Relaxed structures: TaCu2Al

In TaCu2Al, every Ta atom was replaced by Nb, Mo or W. Each began in the structure of TaCu2Al, and the atoms and the lattice relaxed within its symmetry.

TaCu2Al (P4mm), relaxed in r2SCAN (our DFT code):
{"group": "P4mm", "cell": {"a": 2.842, "c": 6.853}, "sites": [["Al", "1b", 0.5, 0.5, 0.7777], ["Cu", "1a", 0, 0, 0.0028], ["Cu", "1b", 0.5, 0.5, 0.216], ["Ta", "1a", 0, 0, 0.485]]}

TaCu2Al (P4mm), relaxed in LDA (Quantum ESPRESSO):
{"group": "P4mm", "cell": {"a": 2.807, "c": 6.746}, "sites": [["Al", "1b", 0.5, 0.5, 0.7779], ["Cu", "1a", 0, 0, 0.0035], ["Cu", "1b", 0.5, 0.5, 0.2162], ["Ta", "1a", 0, 0, 0.4839]]}

TaCu2Al (P4mm), relaxed in rSCAN (GPAW):
{"group": "P4mm", "cell": {"a": 2.837, "c": 6.911}, "sites": [["Al", "1b", 0.5, 0.5, 0.7762], ["Cu", "1a", 0, 0, 0.0025], ["Cu", "1b", 0.5, 0.5, 0.2172], ["Ta", "1a", 0, 0, 0.4856]]}

NbCu2Al (P4mm), relaxed in PBEsol (our DFT code):
{"group": "P4mm", "cell": {"a": 2.809, "c": 6.955}, "sites": [["Al", "1b", 0.5, 0.5, 0.7762], ["Cu", "1a", 0, 0, 0.0024], ["Cu", "1b", 0.5, 0.5, 0.2167], ["Nb", "1a", 0, 0, 0.4861]]}

NbCu2Al (P4mm), relaxed in LDA (Quantum ESPRESSO):
{"group": "P4mm", "cell": {"a": 2.786, "c": 6.865}, "sites": [["Al", "1b", 0.5, 0.5, 0.7777], ["Cu", "1a", 0, 0, 0.0027], ["Cu", "1b", 0.5, 0.5, 0.2156], ["Nb", "1a", 0, 0, 0.4855]]}

NbCu2Al (P4mm), relaxed in rSCAN (GPAW):
{"group": "P4mm", "cell": {"a": 2.818, "c": 7.021}, "sites": [["Al", "1b", 0.5, 0.5, 0.7763], ["Cu", "1a", 0, 0, 0.0015], ["Cu", "1b", 0.5, 0.5, 0.2164], ["Nb", "1a", 0, 0, 0.4874]]}

MoCu2Al (P4mm), relaxed in PBEsol (our DFT code):
{"group": "P4mm", "cell": {"a": 2.735, "c": 6.976}, "sites": [["Al", "1b", 0.5, 0.5, 0.7678], ["Cu", "1a", 0, 0, 0.003], ["Cu", "1b", 0.5, 0.5, 0.2259], ["Mo", "1a", 0, 0, 0.4848]]}

MoCu2Al (P4mm), relaxed in LDA (Quantum ESPRESSO):
{"group": "P4mm", "cell": {"a": 2.718, "c": 6.862}, "sites": [["Al", "1b", 0.5, 0.5, 0.7696], ["Cu", "1a", 0, 0, 0.0033], ["Cu", "1b", 0.5, 0.5, 0.2244], ["Mo", "1a", 0, 0, 0.4842]]}

MoCu2Al (P4mm), relaxed in rSCAN (GPAW):
{"group": "P4mm", "cell": {"a": 2.744, "c": 7.035}, "sites": [["Al", "1b", 0.5, 0.5, 0.7677], ["Cu", "1a", 0, 0, 0.0022], ["Cu", "1b", 0.5, 0.5, 0.2257], ["Mo", "1a", 0, 0, 0.4859]]}

WCu2Al (P4mm), relaxed in PBEsol (our DFT code):
{"group": "P4mm", "cell": {"a": 2.745, "c": 6.958}, "sites": [["Al", "1b", 0.5, 0.5, 0.7692], ["Cu", "1a", 0, 0, 0.0034], ["Cu", "1b", 0.5, 0.5, 0.2256], ["W", "1a", 0, 0, 0.4834]]}

WCu2Al (P4mm), relaxed in LDA (Quantum ESPRESSO):
{"group": "P4mm", "cell": {"a": 2.728, "c": 6.851}, "sites": [["Al", "1b", 0.5, 0.5, 0.7708], ["Cu", "1a", 0, 0, 0.0036], ["Cu", "1b", 0.5, 0.5, 0.224], ["W", "1a", 0, 0, 0.483]]}

WCu2Al (P4mm), relaxed in rSCAN (GPAW):
{"group": "P4mm", "cell": {"a": 2.75, "c": 7.02}, "sites": [["Al", "1b", 0.5, 0.5, 0.7687], ["Cu", "1a", 0, 0, 0.0026], ["Cu", "1b", 0.5, 0.5, 0.2257], ["W", "1a", 0, 0, 0.4844]]}
